Relaxed structures from a DFT study of Si on Zn's site in ZnTe (F-43m)

They can include metastable forms and reference structures, such as a clean host or a free molecule. Learned potentials proposed many of the starting structures, and made any amorphous part.

A periodic cell (SiTe27Zn26, charge +2), relaxed in r2SCAN+rVV10:
54
Lattice="9.1221 0 -9.1221 0 9.1221 -9.1221 9.1221 9.1221 0" pbc="T T T"
Te 16.756 16.745 -16.757
Te 10.62 10.613 -16.743
Te 13.693 13.689 -16.711
Te 10.643 7.601 -13.656
Te 7.61 10.634 -13.658
Te 13.686 10.66 -13.68
Te 10.658 13.69 -13.673
Te 16.712 13.688 -13.69
Te 13.684 16.72 -13.684
Zn 6.09 6.102 -12.153
Zn 9.124 9.124 -12.135
Zn 12.15 12.158 -12.142
Te 13.675 13.689 -10.652
Te 10.635 4.579 -10.636
Te 7.601 7.601 -10.641
Te 13.657 7.598 -10.644
Te 4.583 10.634 -10.63
Te 10.639 10.637 -10.639
Te 16.745 10.608 -10.622
Te 7.604 13.65 -10.641
Te 10.609 16.746 -10.611
Si 9.124 0.008 -9.12
Zn 9.121 6.114 -9.122
Zn 6.106 9.124 -9.117
Zn 12.139 9.123 -9.124
Zn 9.123 12.144 -9.119
Zn 6.041 3.083 -9.05
Zn 3.071 6.055 -9.041
Te 7.606 4.58 -7.608
Te 4.585 7.602 -7.598
Te 10.64 7.6 -7.603
Te 7.604 10.636 -7.603
Te 13.658 10.632 -7.612
Te 10.639 13.652 -7.603
Zn 3.05 3.044 -6.074
Zn 6.071 6.067 -6.071
Zn 12.157 6.105 -6.089
Zn 9.119 9.121 -6.104
Zn 6.1 12.158 -6.096
Zn 6.05 0.08 -6.049
Zn 9.046 3.092 -6.033
Zn 0.079 6.053 -6.047
Zn 3.08 9.053 -6.038
Te 4.56 4.547 -4.561
Te 7.6 7.596 -4.587
Te 10.633 10.632 -4.587
Zn 3.079 0.082 -3.076
Zn 0.075 3.084 -3.082
Zn 9.047 6.053 -3.068
Zn 6.045 9.047 -3.078
Zn 6.072 3.044 -3.046
Zn 3.05 6.066 -3.049
Zn 3.082 3.088 -0.07
Zn 6.054 6.053 -0.078

A periodic cell (SiTe27Zn26), relaxed in r2SCAN+rVV10:
54
Lattice="9.1221 0 -9.1221 0 9.1221 -9.1221 9.1221 9.1221 0" pbc="T T T"
Zn 12.153 12.164 -18.173
Zn 15.255 15.271 -18.137
Te 16.835 16.839 -16.838
Te 10.56 10.585 -16.692
Te 13.685 13.682 -16.714
Zn 18.139 15.274 -15.255
Zn 15.27 18.156 -15.268
Zn 15.189 12.163 -15.194
Zn 12.151 15.189 -15.201
Te 10.613 7.57 -13.678
Te 7.557 10.611 -13.662
Te 13.673 10.624 -13.676
Te 10.626 13.657 -13.679
Te 16.701 13.691 -13.696
Te 13.715 16.683 -13.721
Zn 9.119 9.123 -12.164
Zn 18.175 12.181 -12.169
Zn 12.213 18.186 -12.209
Zn 12.148 6.097 -12.143
Zn 12.144 12.142 -12.149
Zn 6.077 12.168 -12.139
Zn 15.195 15.191 -12.149
Te 10.667 16.667 -10.654
Te 10.62 4.549 -10.623
Te 7.594 7.59 -10.642
Te 13.681 7.574 -10.614
Te 4.547 10.623 -10.63
Te 10.627 10.623 -10.629
Te 16.69 10.612 -10.574
Te 7.571 13.68 -10.607
Te 13.671 13.653 -10.629
Zn 3.046 6.038 -9.061
Zn 9.115 6.095 -9.114
Zn 6.09 9.127 -9.122
Zn 12.165 9.124 -9.119
Zn 9.118 12.171 -9.117
Zn 6.03 3.053 -9.034
Te 7.581 4.576 -7.582
Te 4.562 7.593 -7.602
Te 10.641 7.593 -7.596
Te 7.594 10.641 -7.595
Te 13.662 10.611 -7.558
Te 10.605 13.676 -7.567
Zn 3.023 3.046 -6.071
Zn 3.038 9.071 -6.061
Zn 9.125 9.129 -6.087
Zn 9.035 3.051 -6.033
Zn 6.054 6.084 -6.048
Te 7.604 7.594 -4.561
Te 4.54 4.55 -4.538
Te 10.631 10.625 -4.547
Zn 9.071 6.05 -3.039
Zn 6.068 9.079 -3.034
Si 1.051 1.029 -1.054

A periodic cell (SiTe27Zn26, charge -4), relaxed in r2SCAN+rVV10 with forces of up to 0.15 eV/Å left:
54
Lattice="9.1221 0 -9.1221 0 9.1221 -9.1221 9.1221 9.1221 0" pbc="T T T"
Zn 12.147 12.169 -18.057
Si 17.55 17.325 -17.536
Te 10.537 10.565 -16.878
Te 13.736 13.702 -16.818
Te 15.802 16.321 -15.733
Zn 12.086 9.232 -15.254
Zn 15.177 12.28 -15.173
Zn 12.282 15.147 -15.219
Te 10.633 7.547 -13.81
Te 13.723 10.611 -13.713
Te 7.62 10.704 -13.7
Te 10.676 13.631 -13.724
Te 16.823 13.679 -13.72
Te 13.417 16.743 -13.429
Zn 9.122 9.06 -12.29
Zn 15.222 15.156 -12.299
Zn 12.192 12.111 -12.193
Zn 12.144 6.178 -12.137
Zn 15.264 9.233 -12.063
Zn 18.064 12.155 -12.124
Zn 9.235 15.174 -12.14
Zn 11.943 18.228 -11.95
Te 10.668 4.537 -10.665
Te 7.588 7.585 -10.698
Te 10.679 10.525 -10.694
Te 7.657 13.586 -10.697
Te 13.721 13.637 -10.689
Te 13.801 7.556 -10.619
Te 4.519 10.668 -10.631
Te 16.867 10.569 -10.51
Te 10.491 16.747 -10.483
Zn 6.98 15.795 -9.377
Zn 9.173 6.096 -9.181
Zn 6.076 9.143 -9.159
Zn 9.169 12.087 -9.175
Zn 15.292 12.138 -9.197
Zn 12.15 15.176 -9.231
Zn 12.256 9.061 -9.125
Te 10.708 13.577 -7.667
Te 7.612 4.596 -7.619
Te 4.537 7.599 -7.637
Te 10.676 7.583 -7.588
Te 7.602 10.635 -7.603
Te 13.669 10.699 -7.619
Zn 9.437 15.798 -7.008
Zn 9.204 3.011 -6.192
Zn 6.095 6.14 -6.086
Zn 9.147 9.139 -6.071
Zn 3.033 3.033 -6.049
Zn 5.777 0.21 -5.792
Te 4.561 4.588 -4.56
Te 7.636 7.6 -4.522
Te 10.619 10.665 -4.517
Zn 6.065 3.033 -3.041

A periodic cell (SiTe27Zn26, charge -3, net moment 1 μB), relaxed in r2SCAN+rVV10 with forces of up to 0.13 eV/Å left:
54
Lattice="9.1221 0 -9.1221 0 9.1221 -9.1221 9.1221 9.1221 0" pbc="T T T"
Zn 12.038 12.126 -18.039
Te 10.453 10.487 -16.844
Te 13.643 13.646 -16.796
Te 15.953 16.19 -15.953
Zn 9.168 12.104 -15.28
Zn 12.083 9.235 -15.23
Zn 12.233 15.136 -15.214
Zn 15.143 12.297 -15.142
Te 10.633 7.59 -13.72
Te 13.688 10.632 -13.7
Te 7.588 10.685 -13.652
Te 10.655 13.608 -13.73
Te 16.8 13.652 -13.653
Te 13.543 16.736 -13.544
Zn 9.101 9.099 -12.193
Zn 12.165 12.124 -12.169
Zn 9.17 15.129 -12.202
Zn 15.219 15.137 -12.237
Zn 12.14 6.077 -12.137
Zn 15.223 9.241 -12.092
Zn 6.077 12.192 -12.105
Zn 18.04 12.13 -12.043
Te 7.567 7.588 -10.652
Te 13.73 13.609 -10.665
Te 10.752 16.639 -10.743
Te 10.625 4.527 -10.628
Te 13.716 7.6 -10.637
Te 10.629 10.6 -10.634
Te 4.529 10.699 -10.584
Te 7.616 13.686 -10.641
Te 16.826 10.499 -10.464
Zn 15.278 12.113 -9.168
Zn 12.216 15.129 -9.169
Zn 9.137 6.096 -9.136
Zn 12.19 9.101 -9.098
Zn 6.079 9.156 -9.118
Zn 9.125 12.177 -9.115
Si 8.909 17.025 -8.907
Te 7.594 4.574 -7.593
Te 4.531 7.614 -7.609
Te 10.648 7.589 -7.569
Te 7.579 10.674 -7.573
Te 13.652 10.685 -7.589
Te 10.658 13.68 -7.611
Zn 0.351 6.862 -6.881
Zn 3 3.066 -6.061
Zn 6.085 6.141 -6.072
Zn 9.127 9.157 -6.069
Zn 5.95 0.12 -5.95
Te 4.562 4.571 -4.554
Te 7.615 7.617 -4.523
Te 10.592 10.698 -4.519
Zn 3.002 0.1 -2.992
Zn 6.87 6.877 -0.345

A periodic cell (SiTe27Zn26, charge -1, net moment 1 μB), relaxed in r2SCAN+rVV10:
54
Lattice="9.1221 0 -9.1221 0 9.1221 -9.1221 9.1221 9.1221 0" pbc="T T T"
Zn 12.066 12.041 -18.216
Zn 15.226 15.254 -18.12
Te 13.638 13.622 -16.759
Te 16.83 16.819 -16.839
Te 10.485 10.566 -16.69
Zn 15.283 18.177 -15.278
Zn 12.11 9.153 -15.19
Zn 15.171 12.177 -15.192
Zn 12.155 15.162 -15.222
Zn 18.132 15.269 -15.236
Zn 9.08 12.158 -15.144
Te 13.745 16.656 -13.756
Te 10.619 7.571 -13.675
Te 7.567 10.62 -13.654
Te 13.665 10.639 -13.66
Te 10.621 13.688 -13.661
Te 16.721 13.657 -13.679
Zn 12.272 18.183 -12.262
Zn 9.12 9.117 -12.16
Zn 15.209 15.174 -12.152
Zn 12.152 6.091 -12.142
Zn 15.208 9.156 -12.105
Zn 18.172 12.112 -12.115
Zn 6.114 12.184 -12.14
Zn 12.146 12.174 -12.145
Te 4.594 10.624 -10.669
Te 10.717 16.688 -10.677
Te 10.617 4.547 -10.63
Te 7.599 7.577 -10.633
Te 13.684 7.579 -10.616
Te 10.629 10.632 -10.627
Te 7.59 13.715 -10.607
Te 13.66 13.685 -10.619
Te 16.696 10.614 -10.506
Zn 3.064 6.088 -9.058
Zn 9.099 6.059 -9.095
Zn 6.095 9.129 -9.123
Zn 12.166 9.119 -9.114
Zn 9.124 12.19 -9.115
Zn 15.138 12.167 -9.073
Te 7.564 4.562 -7.56
Te 4.558 7.638 -7.572
Te 10.632 7.581 -7.597
Te 13.654 10.623 -7.561
Te 7.597 10.653 -7.594
Te 10.617 13.705 -7.575
Zn 6.061 6.107 -6.053
Zn 9.128 9.133 -6.082
Zn 12.148 12.18 -6.087
Te 10.656 10.633 -4.566
Te 4.555 4.561 -4.543
Te 7.587 7.632 -4.546
Zn 9.087 6.108 -3.036
Si 1.209 1 -1.256

A periodic cell (SiTe27Zn26, charge -1, net moment 1 μB), relaxed in r2SCAN+rVV10 with forces of up to 0.14 eV/Å left:
54
Lattice="9.1221 0 -9.1221 0 9.1221 -9.1221 9.1221 9.1221 0" pbc="T T T"
Te 10.456 10.68 -16.909
Te 13.651 13.698 -16.745
Te 16.646 16.791 -16.592
Zn 15.112 12.139 -15.199
Zn 18.124 15.186 -15.098
Te 13.558 10.532 -13.809
Te 7.584 10.703 -13.655
Te 10.62 13.696 -13.71
Te 13.66 16.745 -13.704
Te 10.575 7.597 -13.623
Te 16.656 13.6 -13.643
Zn 12.168 12.137 -12.251
Zn 15.181 15.218 -12.184
Zn 12.169 6.152 -12.12
Zn 9.096 9.167 -12.133
Zn 15.216 9.302 -12.149
Zn 18.148 12.105 -12.064
Te 10.619 4.59 -10.676
Te 7.588 7.606 -10.657
Te 4.591 10.703 -10.657
Te 13.726 13.596 -10.708
Te 10.782 16.783 -10.718
Te 13.702 7.674 -10.631
Te 10.632 10.689 -10.639
Te 7.619 13.773 -10.621
Te 16.845 10.488 -10.518
Zn 12.127 3.07 -9.159
Zn 15.302 12.103 -9.212
Zn 12.276 15.18 -9.236
Zn 9.121 6.103 -9.125
Zn 15.208 6.162 -9.084
Zn 6.114 9.166 -9.146
Zn 12.17 9.182 -9.11
Zn 9.131 12.234 -9.111
Si 1.041 7.893 -8.09
Te 4.623 7.598 -7.665
Te 7.57 4.592 -7.624
Te 10.627 7.643 -7.616
Te 7.606 10.688 -7.607
Te 13.668 10.73 -7.606
Te 10.632 13.783 -7.611
Zn 2.803 9.021 -6.318
Zn 3.034 3.14 -6.086
Zn 9.083 3.071 -6.116
Zn 12.137 6.112 -6.103
Zn 6.128 6.153 -6.074
Zn 9.135 9.183 -6.07
Zn 5.999 0.1 -6.025
Te 4.564 4.646 -4.558
Te 10.637 10.73 -4.571
Te 7.614 7.674 -4.538
Zn 3.099 0.103 -3.118
Zn 6.094 3.148 -3.028
Zn 9.158 6.16 -3.031

A periodic cell (SiTe27Zn26, charge -1, net moment 1 μB), relaxed in r2SCAN+rVV10:
54
Lattice="9.1221 0 -9.1221 0 9.1221 -9.1221 9.1221 9.1221 0" pbc="T T T"
Te 10.475 10.641 -16.88
Te 13.643 13.684 -16.738
Te 16.635 16.766 -16.613
Zn 15.119 12.147 -15.193
Zn 18.121 15.179 -15.101
Te 13.584 10.555 -13.766
Te 7.576 10.689 -13.663
Te 10.614 13.681 -13.709
Te 13.646 16.74 -13.707
Te 10.58 7.606 -13.644
Te 16.653 13.608 -13.634
Zn 12.159 12.147 -12.232
Zn 15.165 15.224 -12.18
Zn 12.156 6.148 -12.127
Zn 9.091 9.161 -12.138
Zn 15.228 9.286 -12.126
Zn 18.142 12.101 -12.06
Te 10.609 4.587 -10.671
Te 7.575 7.606 -10.653
Te 4.57 10.691 -10.654
Te 13.721 13.601 -10.694
Te 10.748 16.754 -10.72
Te 13.694 7.662 -10.632
Te 10.63 10.677 -10.64
Te 7.607 13.749 -10.618
Te 16.847 10.488 -10.502
Zn 15.289 12.094 -9.201
Zn 12.256 15.171 -9.224
Zn 12.105 3.06 -9.143
Zn 9.106 6.098 -9.122
Zn 15.191 6.134 -9.09
Zn 6.092 9.161 -9.138
Zn 12.16 9.166 -9.11
Zn 9.116 12.208 -9.111
Si 1.004 7.788 -8.113
Te 7.56 4.586 -7.62
Te 4.593 7.601 -7.647
Te 10.616 7.632 -7.609
Te 7.59 10.676 -7.598
Te 13.656 10.711 -7.607
Te 10.618 13.753 -7.61
Zn 2.857 9.087 -6.255
Zn 3.021 3.118 -6.086
Zn 9.087 3.055 -6.127
Zn 6.104 6.142 -6.069
Zn 12.127 6.098 -6.099
Zn 9.118 9.166 -6.065
Zn 5.997 0.081 -6.036
Te 4.55 4.626 -4.553
Te 10.621 10.714 -4.568
Te 7.598 7.658 -4.533
Zn 3.076 0.082 -3.11
Zn 6.083 3.124 -3.028
Zn 9.136 6.129 -3.037

A periodic cell (SiTe27Zn26, charge -2), relaxed in r2SCAN+rVV10:
54
Lattice="9.1221 0 -9.1221 0 9.1221 -9.1221 9.1221 9.1221 0" pbc="T T T"
Zn 15.229 15.243 -18.152
Te 10.612 10.463 -16.874
Te 13.669 13.612 -16.755
Te 16.644 16.692 -16.506
Zn 12.16 15.154 -15.212
Zn 18.159 15.113 -15.086
Te 10.646 13.529 -13.797
Te 13.71 16.692 -13.753
Te 10.654 7.584 -13.693
Te 7.615 10.649 -13.684
Te 13.704 10.595 -13.649
Te 16.638 13.612 -13.593
Zn 9.14 9.12 -12.165
Zn 9.283 15.238 -12.238
Zn 12.195 6.129 -12.138
Zn 15.313 9.216 -12.067
Zn 18.154 12.124 -12.076
Zn 6.194 12.248 -12.13
Zn 12.275 12.229 -12.139
Zn 15.071 15.123 -12.096
Te 11.29 16.37 -11.091
Te 10.649 4.563 -10.662
Te 7.586 7.568 -10.684
Te 4.616 10.673 -10.702
Te 10.662 10.65 -10.657
Te 13.725 7.622 -10.606
Te 7.695 13.789 -10.614
Te 16.864 10.561 -10.484
Te 13.602 13.718 -10.504
Zn 15.231 12.164 -9.338
Zn 6.064 9.097 -9.158
Zn 9.107 6.073 -9.126
Zn 12.174 9.155 -9.096
Zn 9.136 12.167 -9.124
Si 9.544 17.39 -9.128
Zn 2.141 6.902 -8.294
Te 7.595 4.521 -7.634
Te 4.624 7.548 -7.596
Te 10.646 7.584 -7.608
Te 7.587 10.618 -7.633
Te 13.709 10.687 -7.623
Te 10.588 13.614 -7.496
Zn 9.136 2.93 -6.23
Zn 6.018 0.044 -6.058
Zn 3.092 3.053 -6.066
Zn 6.161 6.082 -6.058
Zn 3.095 9.129 -6.121
Zn 9.133 9.129 -6.088
Zn 6.067 12.125 -6.07
Te 10.61 10.705 -4.586
Te 4.602 4.579 -4.533
Te 7.648 7.616 -4.524
Zn 3.107 0.122 -3.212
Zn 3.007 2.984 -0.038

A periodic cell (SiTe64Zn63, charge +2), relaxed in r2SCAN+rVV10:
128
Lattice="-12.1628 0 12.1628 0 12.1628 12.1628 -12.1628 12.1628 0" pbc="T T T"
Zn -6.083 6.087 0.011
Zn -3.079 3.079 0.073
Zn -9.087 9.089 0.077
Zn -3.075 0.077 3.076
Zn -6.096 3.059 3.057
Zn -0.076 3.083 3.083
Zn -9.103 6.066 3.059
Zn -3.058 6.098 3.058
Zn -12.085 9.089 3.076
Zn -6.065 9.105 3.06
Zn -9.086 12.089 3.079
Te -4.562 4.561 4.563
Te -7.598 7.598 4.564
Te -10.639 10.64 4.59
Te -13.681 13.681 4.589
Zn -6.08 0.012 6.081
Zn -9.105 3.059 6.065
Zn -3.058 3.06 6.098
Zn -12.151 6.087 6.079
Zn -6.081 6.08 6.082
Zn -0.011 6.088 6.085
Zn -15.199 9.13 6.091
Zn -9.102 9.104 6.099
Zn -3.06 9.104 6.065
Zn -12.16 12.164 6.118
Zn -6.082 12.153 6.081
Zn -9.126 15.203 6.093
Te -7.6 4.561 7.601
Te -10.642 7.602 7.605
Te -4.563 7.598 7.6
Te -13.685 10.639 7.607
Te -7.602 10.644 7.604
Te -16.722 13.682 7.604
Te -10.637 13.687 7.606
Te -13.68 16.722 7.604
Zn -9.085 0.078 9.085
Zn -12.088 3.081 9.082
Zn -6.066 3.06 9.106
Zn -15.2 6.095 9.125
Zn -9.104 6.098 9.105
Zn -3.059 6.066 9.104
Zn -18.235 9.13 9.126
Zn -12.158 9.128 9.126
Zn -6.098 9.105 9.103
Zn -0.076 9.089 9.088
Zn -3.078 12.089 9.084
Zn -15.2 12.17 9.127
Zn -9.126 12.161 9.126
Zn -12.167 15.203 9.126
Zn -6.093 15.204 9.126
Zn -9.126 18.236 9.127
Te -10.643 4.584 10.643
Te -13.686 7.605 10.639
Te -7.603 7.602 10.644
Te -16.72 10.639 10.641
Te -10.641 10.642 10.642
Te -4.587 10.641 10.64
Te -19.738 13.682 10.645
Te -13.683 13.684 10.643
Te -7.605 13.687 10.638
Te -16.722 16.722 10.645
Te -10.638 16.72 10.639
Te -13.683 19.736 10.642
Zn -9.084 3.08 12.09
Zn -3.075 9.088 12.086
Si -12.162 0.004 12.163
Zn -12.163 6.118 12.162
Zn -6.08 6.086 12.152
Zn -15.2 9.128 12.168
Zn -9.126 9.128 12.158
Zn -18.209 12.165 12.165
Zn -12.163 12.166 12.163
Zn -6.117 12.164 12.16
Zn -15.2 15.202 12.159
Zn -9.126 15.202 12.167
Zn -12.163 18.21 12.163
Te -22.842 13.641 13.65
Te -13.64 22.84 13.643
Te -13.683 4.584 13.683
Te -16.722 7.603 13.683
Te -10.638 7.605 13.687
Te -19.737 10.641 13.687
Te -13.683 10.643 13.684
Te -7.605 10.638 13.686
Te -16.72 13.687 13.688
Te -10.642 13.684 13.684
Te -4.586 13.681 13.681
Te -19.775 16.712 13.688
Te -13.686 16.72 13.687
Te -7.602 16.721 13.681
Te -10.64 19.735 13.685
Te -16.708 19.778 13.687
Zn -9.125 6.095 15.2
Zn -12.167 9.128 15.199
Zn -6.09 9.129 15.2
Zn -15.2 12.161 15.2
Zn -9.126 12.169 15.199
Zn -18.233 15.204 15.2
Zn -12.159 15.202 15.199
Zn -15.2 18.236 15.199
Te -13.681 7.603 16.722
Te -16.722 10.644 16.723
Te -10.639 10.638 16.72
Te -19.777 13.688 16.712
Te -13.688 13.687 16.72
Te -7.602 13.681 16.722
Te -22.8 16.713 16.715
Te -16.724 16.725 16.724
Te -10.644 16.721 16.723
Te -19.765 19.766 16.724
Te -13.686 19.778 16.709
Te -16.71 22.802 16.711
Zn -9.126 9.13 18.235
Zn -12.165 12.164 18.207
Zn -15.2 15.204 18.232
Zn -18.244 18.251 18.244
Te -13.685 10.641 19.738
Te -10.644 13.681 19.738
Te -16.712 13.688 19.776
Te -19.764 16.725 19.764
Te -13.687 16.713 19.774
Te -22.8 19.778 19.781
Te -16.723 19.767 19.765
Te -19.777 22.802 19.778
Te -13.646 13.642 22.84
Te -16.713 16.713 22.801
Te -19.779 19.778 22.802
Te -22.845 22.84 22.848

A periodic cell (SiTe64Zn63), relaxed in r2SCAN+rVV10:
128
Lattice="-12.1628 0 12.1628 0 12.1628 12.1628 -12.1628 12.1628 0" pbc="T T T"
Zn -3.077 3.046 0.072
Zn -9.116 9.083 0.056
Zn -0.074 3.048 3.08
Zn -3.055 6.092 3.059
Zn -6.082 9.116 3.055
Zn -9.123 12.107 3.061
Te -4.566 4.555 4.569
Te -7.609 7.596 4.568
Te -10.673 10.61 4.557
Te -13.717 13.65 4.566
Zn -6.05 0.001 6.051
Zn -9.125 3.043 6.085
Zn -12.166 6.098 6.069
Zn -6.085 6.084 6.09
Zn -9.134 9.123 6.083
Zn -3.05 9.118 6.087
Zn -12.161 12.162 6.078
Zn -6.09 12.162 6.092
Zn -15.211 15.196 6.088
Zn -9.129 15.194 6.09
Zn -12.165 18.233 6.088
Te -7.605 4.558 7.607
Te -10.645 7.595 7.609
Te -4.564 7.597 7.612
Te -13.685 10.635 7.595
Te -7.606 10.632 7.608
Te -16.731 13.679 7.612
Te -10.647 13.676 7.611
Te -13.691 16.718 7.607
Zn -6.083 3.045 9.128
Zn -15.206 6.079 9.127
Zn -9.124 6.081 9.127
Zn -18.238 9.114 9.124
Zn -12.167 9.124 9.121
Zn -6.079 9.124 9.137
Zn -0.05 9.088 9.119
Zn -3.061 12.109 9.124
Zn -15.201 12.159 9.119
Zn -9.125 12.161 9.126
Zn -12.165 15.202 9.125
Zn -6.09 15.195 9.13
Zn -15.202 18.249 9.137
Zn -9.126 18.231 9.126
Te -13.685 7.597 10.644
Te -7.606 7.596 10.647
Te -16.724 10.638 10.642
Te -10.645 10.635 10.646
Te -19.768 13.675 10.645
Te -13.688 13.678 10.646
Te -7.608 13.675 10.648
Te -16.726 16.719 10.648
Te -10.645 16.715 10.646
Te -10.65 4.555 10.651
Te -4.555 10.611 10.675
Te -13.707 19.767 10.675
Si -11.116 1.028 11.122
Zn -12.162 6.091 12.163
Zn -6.074 6.092 12.168
Zn -15.204 9.122 12.163
Zn -9.12 9.124 12.168
Zn -18.236 12.166 12.157
Zn -12.163 12.163 12.165
Zn -6.075 12.162 12.163
Zn -21.275 15.217 12.217
Zn -15.203 15.207 12.168
Zn -9.124 15.202 12.165
Zn -6.085 18.232 12.168
Zn -12.162 18.25 12.165
Zn -15.146 21.346 12.274
Te -13.555 22.933 13.549
Te -13.693 4.576 13.694
Te -16.729 7.598 13.683
Te -10.643 7.598 13.686
Te -19.754 10.634 13.687
Te -13.684 10.638 13.686
Te -7.594 10.636 13.685
Te -22.841 13.659 13.717
Te -16.726 13.68 13.685
Te -10.644 13.678 13.689
Te -4.562 13.651 13.718
Te -19.748 16.732 13.697
Te -13.685 16.727 13.686
Te -7.605 16.716 13.693
Te -16.725 19.76 13.685
Te -10.672 19.766 13.713
Zn -12.273 21.351 15.143
Zn -15.135 24.222 15.137
Zn -9.128 6.077 15.207
Zn -12.162 9.122 15.206
Zn -15.203 12.165 15.205
Zn -9.118 12.159 15.201
Zn -18.244 15.198 15.209
Zn -12.167 15.207 15.203
Zn -6.085 15.195 15.212
Zn -15.211 18.249 15.209
Zn -9.133 18.247 15.206
Zn -18.241 21.275 15.209
Te -13.68 7.599 16.732
Te -16.726 10.645 16.729
Te -10.64 10.638 16.725
Te -19.779 13.676 16.715
Te -13.683 13.68 16.728
Te -7.61 13.678 16.732
Te -22.808 16.701 16.716
Te -16.729 16.712 16.727
Te -10.647 16.718 16.729
Te -19.773 19.75 16.726
Te -13.685 19.764 16.719
Te -16.712 22.792 16.712
Zn -9.123 9.113 18.237
Zn -12.154 12.167 18.238
Zn -15.21 15.2 18.242
Zn -18.246 18.239 18.245
Zn -15.209 21.275 18.24
Te -13.695 16.738 19.743
Te -19.719 22.783 19.72
Te -13.683 10.638 19.759
Te -16.714 13.678 19.78
Te -10.645 13.677 19.772
Te -19.763 16.715 19.763
Te -22.803 19.761 19.771
Te -16.727 19.752 19.773
Zn -21.236 24.269 21.238
Zn -12.221 15.225 21.272
Te -13.712 13.652 22.843
Te -16.714 16.703 22.808
Te -19.769 19.76 22.806
Te -22.797 22.761 22.799

A periodic cell (SiTe64Zn63, charge -2), relaxed in r2SCAN+rVV10:
128
Lattice="-12.1628 0 12.1628 0 12.1628 12.1628 -12.1628 12.1628 0" pbc="T T T"
Zn -10.195 11.357 1.973
Zn -6.078 3.056 3.039
Zn -9.109 6.086 3.058
Zn -3.132 0.115 3.18
Te -10.702 10.642 4.544
Te -4.57 4.589 4.565
Te -7.603 7.627 4.563
Te -13.674 13.759 4.592
Zn -6.084 0.016 6.089
Zn -9.128 3.055 6.09
Zn -3.039 3.092 6.104
Zn -6.077 6.12 6.091
Zn -9.158 9.161 6.052
Zn -12.179 12.176 6.066
Te -7.602 4.588 7.598
Te -10.665 7.609 7.581
Te -4.556 7.635 7.611
Te -13.699 10.645 7.594
Te -7.616 10.671 7.563
Te -16.729 13.71 7.603
Te -10.649 13.699 7.576
Te -13.693 16.774 7.628
Zn -8.985 0.12 9.04
Zn -9.149 18.196 9.049
Zn -6.063 3.094 9.13
Zn -9.161 6.094 9.115
Zn -12.184 9.12 9.116
Zn -6.105 9.169 9.106
Zn -15.219 12.167 9.112
Zn -9.137 12.175 9.091
Zn -12.168 15.209 9.099
Zn -2.992 6.185 9.175
Te -10.659 4.559 10.615
Te -13.699 7.586 10.631
Te -7.616 7.613 10.621
Te -16.734 10.645 10.634
Te -10.65 10.647 10.631
Te -4.574 10.677 10.614
Te -13.694 13.688 10.634
Te -7.611 13.683 10.636
Te -10.661 16.725 10.635
Te -16.702 16.776 10.638
Te -19.737 13.761 10.659
Te -13.646 19.875 10.683
Zn -15.211 9.12 12.148
Zn -9.126 15.212 12.148
Zn -9.173 3.057 12.228
Zn -12.174 6.055 12.156
Zn -6.122 6.077 12.161
Zn -9.131 9.125 12.158
Zn -3.107 9.167 12.199
Zn -18.262 12.177 12.154
Zn -12.174 12.169 12.155
Zn -6.071 12.177 12.164
Zn -15.229 15.209 12.161
Zn -12.172 18.269 12.157
Si -11.628 22.229 12.697
Te -23.018 13.771 13.476
Te -19.785 10.645 13.631
Te -13.715 4.557 13.671
Te -16.747 7.61 13.666
Te -10.653 7.6 13.676
Te -13.696 10.647 13.68
Te -7.608 10.649 13.68
Te -16.75 13.699 13.682
Te -10.649 13.692 13.68
Te -4.565 13.714 13.679
Te -19.76 16.719 13.693
Te -13.694 16.726 13.669
Te -7.606 16.721 13.682
Te -16.773 19.747 13.675
Te -10.641 19.752 13.688
Te -13.909 22.776 13.887
Zn -12.105 3.055 15.159
Zn -15.213 6.093 15.17
Zn -9.132 6.071 15.198
Zn -12.169 9.124 15.198
Zn -6.094 9.128 15.206
Zn -18.276 9.162 15.173
Zn -15.235 12.175 15.195
Zn -9.124 12.174 15.205
Zn -12.18 15.212 15.203
Zn -15.284 18.195 15.18
Zn -18.37 15.106 15.271
Zn -12.311 21.214 15.391
Te -19.971 13.509 16.52
Te -13.707 7.612 16.715
Te -10.646 10.648 16.72
Te -16.766 10.671 16.715
Te -13.69 13.684 16.721
Te -7.604 13.694 16.726
Te -22.798 16.719 16.731
Te -16.782 16.671 16.703
Te -10.646 16.721 16.724
Te -19.77 19.762 16.721
Te -13.783 19.623 16.803
Te -16.759 22.804 16.762
Zn -18.363 12.287 18.129
Zn -21.22 15.106 18.122
Zn -12.169 6.072 18.209
Zn -9.123 9.127 18.236
Zn -15.221 9.169 18.226
Zn -15.236 15.205 18.234
Zn -18.262 18.217 18.233
Zn -12.163 12.174 18.259
Zn -12.183 18.176 18.306
Zn -15.229 21.271 18.264
Te -16.775 13.676 19.718
Te -19.792 16.671 19.711
Te -22.816 19.745 19.718
Te -19.735 22.803 19.739
Te -13.715 10.677 19.758
Te -10.65 13.712 19.765
Te -13.687 16.64 19.805
Te -16.732 19.723 19.764
Zn -12.13 9.166 21.222
Zn -15.19 12.308 21.303
Zn -18.259 15.204 21.256
Zn -15.212 18.194 21.281
Zn -18.229 21.272 21.268
Zn -12.25 15.086 21.412
Te -22.599 22.77 22.581
Te -19.687 19.623 22.713
Te -16.687 16.639 22.804
Te -13.556 13.451 22.935
Zn -15.08 15.085 24.24
Zn -21.097 21.215 24.186
Zn -18.184 18.174 24.312
